Crystal record: CsLaTe2 (P63/mmc)

The starting structure is a calculated one from the Alexandria database (agm002321682).

How was it computed?
The geometry is from r2SCAN (our DFT code, 500 eV cutoff) under symmetry constraints. Values from PBEsol (our DFT code) and the machine-learned potential SevenNet-0 follow a separate relaxation.

Computing times, on virtual CPUs of a shared AMD EPYC server
Method | k-points | One run
r2SCAN (our DFT code) | 6×6×2 | 48 s on 1 CPU
r2SCAN (VASP) | 6×6×2 | not given
PBEsol (our DFT code) | 6×6×2 | 28 s on 1 CPU
TASK (VASP) | 6×6×2 | not given
PBE0 (VASP) | 4×4×1 | not given
HSE06 (VASP) | 3×3×1 | not given
SevenNet-0 | n/a | under 1 s on 1 CPU
One run is the wall time to compute the 8-atom cell from scratch, at fixed geometry with those k-points, plus any analysis of its bands, orbitals and charges, which differs between methods. Semilocal runs correct the energies, forces and stresses of HSE06 (VASP) for a coarse k-mesh, and a single run's time leaves them out.

Where are the atoms?
The crystal is hexagonal, P63/mmc (No. 194), with a = 4.763 Å, c = 17.842 Å. Its sites are Te 4f (2/3, 1/3, 0.0985); Cs 2c (1/3, 2/3, 1/4); La 2a (0, 0, 0). Cs has 6 Te at 3.86 Å; La has 6 Te at 3.26 Å.

What is known of its stability?
At 0 K, PBEsol finds no imaginary vibration at the zone centre.

What does the calculation predict?
Property | r2SCAN | PBEsol | SevenNet-0
Formation energy (eV/atom) | −1.776 | −1.467 | −1.539
Bulk modulus (GPa) | n/a | 26 | 20
Shear modulus (GPa) | n/a | 14 | 8

LDA in the program GPAW has no result, as it didn't converge within the allowed steps. rSCAN in the program GPAW has no result, as it didn't converge within the allowed steps.